Relaxed structures: KZnP

Biaxial strain was applied to KZnP in the (0001) plane. Positive strain is tensile. The atoms and the rest of the lattice relaxed, so that the only stress is the imposed one.

KZnP (P63/mmc), relaxed in PBE (Quantum ESPRESSO):
{"group": "P6_3/mmc", "cell": {"a": 4.094, "c": 10.223}, "sites": [["K", "2a", 0, 0, 0], ["P", "2c", "1/3", "2/3", 0.25], ["Zn", "2d", "1/3", "2/3", 0.75]]}

KZnP (P63/mmc), relaxed in revPBE (VASP):
{"group": "P6_3/mmc", "cell": {"a": 4.139, "c": 10.503}, "sites": [["K", "2a", 0, 0, 0], ["P", "2c", "1/3", "2/3", 0.25], ["Zn", "2d", "1/3", "2/3", 0.75]]}

KZnP (P63/mmc), relaxed in r2SCAN (GPAW):
{"group": "P6_3/mmc", "cell": {"a": 4.051, "c": 10.113}, "sites": [["K", "2a", 0, 0, 0], ["P", "2c", "1/3", "2/3", 0.25], ["Zn", "2d", "1/3", "2/3", 0.75]]}

KZnP (P63/mmc), relaxed in PBE+D4 (CP2K):
{"group": "P6_3/mmc", "cell": {"a": 4.081, "c": 10.071}, "sites": [["K", "2a", 0, 0, 0], ["P", "2c", "1/3", "2/3", 0.25], ["Zn", "2d", "1/3", "2/3", 0.75]]}

KZnP (P63/mmc), -1% biaxial strain in the (0001) plane, relaxed in PBE (Quantum ESPRESSO):
{"group": "P6_3/mmc", "cell": {"a": 4.053, "c": 10.27}, "sites": [["K", "2a", 0, 0, 0], ["P", "2c", "1/3", "2/3", 0.25], ["Zn", "2d", "1/3", "2/3", 0.75]]}

KZnP (P63/mmc), -1% biaxial strain in the (0001) plane, relaxed in revPBE (VASP):
{"group": "P6_3/mmc", "cell": {"a": 4.097, "c": 10.53}, "sites": [["K", "2a", 0, 0, 0], ["P", "2c", "1/3", "2/3", 0.25], ["Zn", "2d", "1/3", "2/3", 0.75]]}

KZnP (P63/mmc), -1% biaxial strain in the (0001) plane, relaxed in r2SCAN (GPAW):
{"group": "P6_3/mmc", "cell": {"a": 4.011, "c": 10.155}, "sites": [["K", "2a", 0, 0, 0], ["P", "2c", "1/3", "2/3", 0.25], ["Zn", "2d", "1/3", "2/3", 0.75]]}

KZnP (P63/mmc), -1% biaxial strain in the (0001) plane, relaxed in PBE+D4 (CP2K):
{"group": "P6_3/mmc", "cell": {"a": 4.04, "c": 10.11}, "sites": [["K", "2a", 0, 0, 0], ["P", "2c", "1/3", "2/3", 0.25], ["Zn", "2d", "1/3", "2/3", 0.75]]}

KZnP (P63/mmc), +1% biaxial strain in the (0001) plane, relaxed in PBE (Quantum ESPRESSO) (doubtful):
{"group": "P6_3/mmc", "cell": {"a": 4.135, "c": 10.16}, "sites": [["K", "2a", 0, 0, 0], ["P", "2c", "1/3", "2/3", 0.25], ["Zn", "2d", "1/3", "2/3", 0.75]]}

KZnP (P63/mmc), +1% biaxial strain in the (0001) plane, relaxed in revPBE (VASP):
{"group": "P6_3/mmc", "cell": {"a": 4.18, "c": 10.471}, "sites": [["K", "2a", 0, 0, 0], ["P", "2c", "1/3", "2/3", 0.25], ["Zn", "2d", "1/3", "2/3", 0.75]]}

KZnP (P63/mmc), +1% biaxial strain in the (0001) plane, relaxed in r2SCAN (GPAW):
{"group": "P6_3/mmc", "cell": {"a": 4.092, "c": 10.069}, "sites": [["K", "2a", 0, 0, 0], ["P", "2c", "1/3", "2/3", 0.25], ["Zn", "2d", "1/3", "2/3", 0.75]]}

KZnP (P63/mmc), +1% biaxial strain in the (0001) plane, relaxed in PBE+D4 (CP2K):
{"group": "P6_3/mmc", "cell": {"a": 4.121, "c": 10.034}, "sites": [["K", "2a", 0, 0, 0], ["P", "2c", "1/3", "2/3", 0.25], ["Zn", "2d", "1/3", "2/3", 0.75]]}

KZnP (P63/mmc), +2% biaxial strain in the (0001) plane, relaxed in PBE (Quantum ESPRESSO):
{"group": "P6_3/mmc", "cell": {"a": 4.176, "c": 10.148}, "sites": [["K", "2a", 0, 0, 0], ["P", "2c", "1/3", "2/3", 0.25], ["Zn", "2d", "1/3", "2/3", 0.75]]}

KZnP (P63/mmc), +2% biaxial strain in the (0001) plane, relaxed in revPBE (VASP):
{"group": "P6_3/mmc", "cell": {"a": 4.222, "c": 10.439}, "sites": [["K", "2a", 0, 0, 0], ["P", "2c", "1/3", "2/3", 0.25], ["Zn", "2d", "1/3", "2/3", 0.75]]}

KZnP (P63/mmc), +2% biaxial strain in the (0001) plane, relaxed in r2SCAN (GPAW):
{"group": "P6_3/mmc", "cell": {"a": 4.133, "c": 10.023}, "sites": [["K", "2a", 0, 0, 0], ["P", "2c", "1/3", "2/3", 0.25], ["Zn", "2d", "1/3", "2/3", 0.75]]}

KZnP (P63/mmc), +2% biaxial strain in the (0001) plane, relaxed in PBE+D4 (CP2K):
{"group": "P6_3/mmc", "cell": {"a": 4.162, "c": 9.99}, "sites": [["K", "2a", 0, 0, 0], ["P", "2c", "1/3", "2/3", 0.25], ["Zn", "2d", "1/3", "2/3", 0.75]]}

KZnP (P63/mmc), +2% biaxial strain in the (0001) plane, other dimensions held, relaxed in PBE (Quantum ESPRESSO):
{"group": "P6_3/mmc", "cell": {"a": 4.176, "c": 10.225}, "sites": [["K", "2a", 0, 0, 0], ["P", "2c", "1/3", "2/3", 0.25], ["Zn", "2d", "1/3", "2/3", 0.75]]}

KZnP (P63/mmc), +2% biaxial strain in the (0001) plane, other dimensions held, relaxed in revPBE (VASP):
{"group": "P6_3/mmc", "cell": {"a": 4.222, "c": 10.504}, "sites": [["K", "2a", 0, 0, 0], ["P", "2c", "1/3", "2/3", 0.25], ["Zn", "2d", "1/3", "2/3", 0.75]]}

KZnP (P63/mmc), +2% biaxial strain in the (0001) plane, other dimensions held, relaxed in r2SCAN (GPAW):
{"group": "P6_3/mmc", "cell": {"a": 4.133, "c": 10.114}, "sites": [["K", "2a", 0, 0, 0], ["P", "2c", "1/3", "2/3", 0.25], ["Zn", "2d", "1/3", "2/3", 0.75]]}

KZnP (P63/mmc), +2% biaxial strain in the (0001) plane, other dimensions held, relaxed in PBE+D4 (CP2K):
{"group": "P6_3/mmc", "cell": {"a": 4.162, "c": 10.077}, "sites": [["K", "2a", 0, 0, 0], ["P", "2c", "1/3", "2/3", 0.25], ["Zn", "2d", "1/3", "2/3", 0.75]]}
